Computed properties of Si3GeS8 (P-3m1)

Si3GeS8 was modelled from SiTe2 (P-3m1) by replacing 25% of the Si by Ge in an ordered pattern, then replacing Te by S.

Our DFT code relaxed the cell in r2SCAN+rVV10, with our DFT code's soft PAW datasets, plane waves to 500 eV, Gaussian smearing of 0.1 eV. That geometry also served for the hybrid HSE06 (VASP). A copy was also relaxed with rVV10 (our DFT code).

Computing times, on virtual CPUs of a shared AMD EPYC server
Method | k-points | One run
r2SCAN+rVV10 (our DFT code) | 5×5×5 | 36 s on 1 CPU
rVV10 (our DFT code) | 5×5×5 | 26 s on 1 CPU
HSEsol (our DFT code) | 3×3×3 | 47 s on 1 CPU
HSE06 (VASP) | 3×3×3 | not given
One run is the wall time to compute the 12-atom cell from scratch, at fixed geometry with those k-points, plus any analysis of its bands, orbitals and charges, which differs between methods.

The formation energy's elemental references include the S8 molecule.

The crystal is trigonal (P-3m1). Its primitive cell in POSCAR format:
Si3GeS8
1.0
0 0 5.9007
6.6288 0 0
-3.3144 5.7407 0
Ge Si S
1 3 8
Direct
0 0 0
0 0 0.5
0 0.5 0
0 0.5 0.5
0.2261 0.1712 0.3424
0.2261 0.1712 0.8288
0.2231 0.6667 0.3333
0.2261 0.6576 0.8288
0.7739 0.3424 0.1712
0.7769 0.3333 0.6667
0.7739 0.8288 0.1712
0.7739 0.8288 0.6576

Si has 6 S at 2.31 to 2.32 Å; Ge has 6 S at 2.38 Å.

At 0 K, rVV10 finds no imaginary vibration at the zone centre.

Property | Method and value
Band gap (eV) | r2SCAN+rVV10 gives 0.80, HSE06 gives 1.34, rVV10 gives 0.40
Formation energy (eV/atom) | r2SCAN+rVV10 gives −0.633, rVV10 gives −0.527
Volume per atom (Å³) | r2SCAN+rVV10 gives 18.71, rVV10 gives 19.12
Bulk modulus (GPa) | r2SCAN+rVV10 gives 45, rVV10 gives 44
Harmonic-mean electron mass (m_e) | r2SCAN+rVV10 gives 0.311, rVV10 gives 0.289
Harmonic-mean hole mass (m_e) | r2SCAN+rVV10 gives 0.55, rVV10 gives 0.62

In r2SCAN+rVV10 the gap is indirect; the valence edge is mainly S p; the conduction edge is mainly S p and Ge s.